Relaxed structures: AuAgCo6In4

In AuAgCo6In4, every Ag atom was replaced by Ni, Pd, Sn or Bi. Each began in the structure of AuAgCo6In4, and the atoms and the lattice relaxed within its symmetry.

AuNiCo6In4 (P3m1), spin-polarized, relaxed in PBEsol (VASP):
{"group": "P3m1", "cell": {"a": 4.232, "c": 11.018}, "sites": [["Au", "1b", "1/3", "2/3", 0.6806], ["Co", "1a", 0, 0, 0.3236], ["Co", "1b", "1/3", "2/3", 0.1689], ["Co", "1c", "2/3", "1/3", 0.0177], ["Co", "1c", "2/3", "1/3", 0.2457], ["Co", "1c", "2/3", "1/3", 0.4666], ["Co", "1c", "2/3", "1/3", 0.8048], ["In", "1a", 0, 0, 0.0941], ["In", "1a", 0, 0, 0.5692], ["In", "1b", "1/3", "2/3", 0.3969], ["In", "1b", "1/3", "2/3", 0.9249], ["Ni", "1a", 0, 0, 0.807]]}

AuPdCo6In4 (P3m1), spin-polarized, relaxed in PBEsol (VASP):
{"group": "P3m1", "cell": {"a": 4.315, "c": 10.797}, "sites": [["Au", "1b", "1/3", "2/3", 0.6729], ["Co", "1a", 0, 0, 0.3287], ["Co", "1b", "1/3", "2/3", 0.1687], ["Co", "1c", "2/3", "1/3", 0.0071], ["Co", "1c", "2/3", "1/3", 0.2471], ["Co", "1c", "2/3", "1/3", 0.4711], ["Co", "1c", "2/3", "1/3", 0.7743], ["In", "1a", 0, 0, 0.0968], ["In", "1a", 0, 0, 0.5747], ["In", "1b", "1/3", "2/3", 0.3992], ["In", "1b", "1/3", "2/3", 0.9259], ["Pd", "1a", 0, 0, 0.8335]]}

AuSnCo6In4 (P3m1), spin-polarized, unstable to distortion according to a learned potential, relaxed in PBEsol (VASP):
{"group": "P3m1", "cell": {"a": 4.221, "c": 12.274}, "sites": [["Au", "1b", "1/3", "2/3", 0.6593], ["Co", "1a", 0, 0, 0.3166], ["Co", "1b", "1/3", "2/3", 0.1762], ["Co", "1c", "2/3", "1/3", 0.0437], ["Co", "1c", "2/3", "1/3", 0.2455], ["Co", "1c", "2/3", "1/3", 0.4373], ["Co", "1c", "2/3", "1/3", 0.8538], ["In", "1a", 0, 0, 0.1098], ["In", "1a", 0, 0, 0.5383], ["In", "1b", "1/3", "2/3", 0.3823], ["In", "1b", "1/3", "2/3", 0.9504], ["Sn", "1a", 0, 0, 0.7869]]}

AuBiCo6In4 (P3m1), spin-polarized, unstable to distortion according to a learned potential, relaxed in r2SCAN (VASP):
{"group": "P3m1", "cell": {"a": 4.302, "c": 12.786}, "sites": [["Au", "1b", "1/3", "2/3", 0.6279], ["Bi", "1a", 0, 0, 0.7803], ["Co", "1a", 0, 0, 0.3148], ["Co", "1b", "1/3", "2/3", 0.1772], ["Co", "1c", "2/3", "1/3", 0.0531], ["Co", "1c", "2/3", "1/3", 0.2467], ["Co", "1c", "2/3", "1/3", 0.4477], ["Co", "1c", "2/3", "1/3", 0.8722], ["In", "1a", 0, 0, 0.1116], ["In", "1a", 0, 0, 0.5322], ["In", "1b", "1/3", "2/3", 0.3769], ["In", "1b", "1/3", "2/3", 0.9595]]}

AuBiCo6In4 (P3m1), spin-polarized, unstable to distortion according to a learned potential, relaxed in PBEsol (VASP):
{"group": "P3m1", "cell": {"a": 4.205, "c": 12.813}, "sites": [["Au", "1b", "1/3", "2/3", 0.6347], ["Bi", "1a", 0, 0, 0.7838], ["Co", "1a", 0, 0, 0.313], ["Co", "1b", "1/3", "2/3", 0.1804], ["Co", "1c", "2/3", "1/3", 0.0539], ["Co", "1c", "2/3", "1/3", 0.2466], ["Co", "1c", "2/3", "1/3", 0.431], ["Co", "1c", "2/3", "1/3", 0.8751], ["In", "1a", 0, 0, 0.1141], ["In", "1a", 0, 0, 0.5285], ["In", "1b", "1/3", "2/3", 0.378], ["In", "1b", "1/3", "2/3", 0.9609]]}

AuNiCo6In4 (P3m1), held on the lattice of AuAgCo6In4, spin-polarized, relaxed in r2SCAN (VASP):
{"group": "P3m1", "cell": {"a": 4.408, "c": 11.052}, "sites": [["Au", "1b", "1/3", "2/3", 0.6729], ["Co", "1a", 0, 0, 0.3221], ["Co", "1b", "1/3", "2/3", 0.1652], ["Co", "1c", "2/3", "1/3", 0.0169], ["Co", "1c", "2/3", "1/3", 0.2479], ["Co", "1c", "2/3", "1/3", 0.478], ["Co", "1c", "2/3", "1/3", 0.7994], ["In", "1a", 0, 0, 0.088], ["In", "1a", 0, 0, 0.575], ["In", "1b", "1/3", "2/3", 0.3976], ["In", "1b", "1/3", "2/3", 0.9194], ["Ni", "1a", 0, 0, 0.8176]]}

AuNiCo6In4 (P3m1), held on the lattice of AuAgCo6In4, spin-polarized, relaxed in PBEsol (VASP):
{"group": "P3m1", "cell": {"a": 4.328, "c": 10.9}, "sites": [["Au", "1b", "1/3", "2/3", 0.6783], ["Co", "1a", 0, 0, 0.3262], ["Co", "1b", "1/3", "2/3", 0.1672], ["Co", "1c", "2/3", "1/3", 0.0156], ["Co", "1c", "2/3", "1/3", 0.246], ["Co", "1c", "2/3", "1/3", 0.4646], ["Co", "1c", "2/3", "1/3", 0.8011], ["In", "1a", 0, 0, 0.0932], ["In", "1a", 0, 0, 0.5725], ["In", "1b", "1/3", "2/3", 0.3977], ["In", "1b", "1/3", "2/3", 0.924], ["Ni", "1a", 0, 0, 0.8135]]}
